Relaxed structures: HfWTi3C5

Biaxial strain was applied to HfWTi3C5 in the (0001) plane. Positive strain is tensile. The atoms and the rest of the lattice relaxed, so that the only stress is the imposed one.

HfWTi3C5 (R3m), -0.5% biaxial strain in the (0001) plane, relaxed in PBE (VASP):
{"group": "R3m", "cell": {"a": 3.099, "c": 38.31}, "sites": [["C", "3a", 0, 0, 0.0014], ["C", "3a", 0, 0, 0.1971], ["C", "3a", 0, 0, 0.4], ["C", "3a", 0, 0, 0.6028], ["C", "3a", 0, 0, 0.7984], ["Hf", "3a", 0, 0, 0.9009], ["Ti", "3a", 0, 0, 0.0988], ["Ti", "3a", 0, 0, 0.3026], ["Ti", "3a", 0, 0, 0.7005], ["W", "3a", 0, 0, 0.4976]]}

HfWTi3C5 (R3m), -1% biaxial strain in the (0001) plane, relaxed in PBE (VASP):
{"group": "R3m", "cell": {"a": 3.083, "c": 38.424}, "sites": [["C", "3a", 0, 0, 0.2017], ["C", "3a", 0, 0, 0.3971], ["C", "3a", 0, 0, 0.6], ["C", "3a", 0, 0, 0.8029], ["C", "3a", 0, 0, 0.9986], ["Hf", "3a", 0, 0, 0.0991], ["Ti", "3a", 0, 0, 0.2995], ["Ti", "3a", 0, 0, 0.6975], ["Ti", "3a", 0, 0, 0.9013], ["W", "3a", 0, 0, 0.5024]]}

HfWTi3C5 (R3m), -1.5% biaxial strain in the (0001) plane, relaxed in PBE (VASP):
{"group": "R3m", "cell": {"a": 3.068, "c": 38.54}, "sites": [["C", "3a", 0, 0, 0.0015], ["C", "3a", 0, 0, 0.1971], ["C", "3a", 0, 0, 0.3999], ["C", "3a", 0, 0, 0.603], ["C", "3a", 0, 0, 0.7983], ["Hf", "3a", 0, 0, 0.9009], ["Ti", "3a", 0, 0, 0.0987], ["Ti", "3a", 0, 0, 0.3025], ["Ti", "3a", 0, 0, 0.7004], ["W", "3a", 0, 0, 0.4977]]}

HfWTi3C5 (R3m), -1.5% biaxial strain in the (0001) plane, other dimensions held, relaxed in PBE (VASP):
{"group": "R3m", "cell": {"a": 3.068, "c": 38.195}, "sites": [["C", "3a", 0, 0, 0.0015], ["C", "3a", 0, 0, 0.1971], ["C", "3a", 0, 0, 0.3999], ["C", "3a", 0, 0, 0.603], ["C", "3a", 0, 0, 0.7982], ["Hf", "3a", 0, 0, 0.9009], ["Ti", "3a", 0, 0, 0.0987], ["Ti", "3a", 0, 0, 0.3026], ["Ti", "3a", 0, 0, 0.7005], ["W", "3a", 0, 0, 0.4976]]}
